Relaxed structures: SiS2

A uniaxial stress strained SiS2 along [001]. Positive strain is tensile. The atoms and the rest of the lattice relaxed, so that the only stress is the imposed one.

SiS2 (I-42d), relaxed in PBEsol (Quantum ESPRESSO):
{"group": "I-42d", "cell": {"a": 5.482, "c": 8.611}, "sites": [["S", "8d", 0.2265, 0.75, 0.125], ["Si", "4a", 0, 0, 0]]}

SiS2 (I-42d), -1.5% uniaxial strain along [001], relaxed in r2SCAN (VASP):
{"group": "I-42d", "cell": {"a": 5.587, "c": 8.563}, "sites": [["S", "8d", 0.2164, 0.75, 0.125], ["Si", "4a", 0, 0, 0]]}

SiS2 (I-42d), -1.5% uniaxial strain along [001], relaxed in PBEsol (Quantum ESPRESSO):
{"group": "I-42d", "cell": {"a": 5.525, "c": 8.481}, "sites": [["S", "8d", 0.225, 0.75, 0.125], ["Si", "4a", 0, 0, 0]]}

SiS2 (I-42d), -3% uniaxial strain along [001], relaxed in r2SCAN (VASP):
{"group": "I-42d", "cell": {"a": 5.629, "c": 8.433}, "sites": [["S", "8d", 0.215, 0.75, 0.125], ["Si", "4a", 0, 0, 0]]}

SiS2 (I-42d), -3% uniaxial strain along [001], relaxed in PBEsol (Quantum ESPRESSO):
{"group": "I-42d", "cell": {"a": 5.566, "c": 8.352}, "sites": [["S", "8d", 0.2236, 0.75, 0.125], ["Si", "4a", 0, 0, 0]]}

SiS2 (I-42d), -4.5% uniaxial strain along [001], relaxed in r2SCAN (VASP):
{"group": "I-42d", "cell": {"a": 5.67, "c": 8.303}, "sites": [["S", "8d", 0.2136, 0.75, 0.125], ["Si", "4a", 0, 0, 0]]}

SiS2 (I-42d), -4.5% uniaxial strain along [001], relaxed in PBEsol (Quantum ESPRESSO):
{"group": "I-42d", "cell": {"a": 5.606, "c": 8.222}, "sites": [["S", "8d", 0.2222, 0.75, 0.125], ["Si", "4a", 0, 0, 0]]}

SiS2 (I-42d), -4.5% uniaxial strain along [001], other dimensions held, relaxed in r2SCAN (VASP):
{"group": "I-42d", "cell": {"a": 5.544, "c": 8.303}, "sites": [["S", "8d", 0.2226, 0.75, 0.125], ["Si", "4a", 0, 0, 0]]}

SiS2 (I-42d), -4.5% uniaxial strain along [001], other dimensions held, relaxed in PBEsol (Quantum ESPRESSO):
{"group": "I-42d", "cell": {"a": 5.482, "c": 8.222}, "sites": [["S", "8d", 0.2314, 0.75, 0.125], ["Si", "4a", 0, 0, 0]]}
